Relaxed structures: YbMn2Sb2

In YbMn2Sb2, every Yb atom was replaced by Sc, Y, Gd or Lu. Each began in the structure of YbMn2Sb2, and the atoms and the lattice relaxed within its symmetry.

YbMn2Sb2 (P-3m1), spin-polarized, relaxed in PBEsol (VASP):
{"group": "P-3m1", "cell": {"a": 4.347, "c": 7.256}, "sites": [["Mn", "2d", "1/3", "2/3", 0.6126], ["Sb", "2d", "1/3", "2/3", 0.2548], ["Yb", "1a", 0, 0, 0]]}

ScMn2Sb2 (P-3m1), spin-polarized, relaxed in PBEsol (VASP):
{"group": "P-3m1", "cell": {"a": 4.271, "c": 6.717}, "sites": [["Mn", "2d", "1/3", "2/3", 0.6251], ["Sb", "2d", "1/3", "2/3", 0.2394], ["Sc", "1a", 0, 0, 0]]}

YMn2Sb2 (P-3m1), spin-polarized, relaxed in PBEsol (VASP):
{"group": "P-3m1", "cell": {"a": 4.353, "c": 6.95}, "sites": [["Mn", "2d", "1/3", "2/3", 0.6272], ["Sb", "2d", "1/3", "2/3", 0.2545], ["Y", "1a", 0, 0, 0]]}

LuMn2Sb2 (P-3m1), spin-polarized, relaxed in PBEsol (VASP):
{"group": "P-3m1", "cell": {"a": 4.329, "c": 6.819}, "sites": [["Lu", "1a", 0, 0, 0], ["Mn", "2d", "1/3", "2/3", 0.6283], ["Sb", "2d", "1/3", "2/3", 0.2487]]}
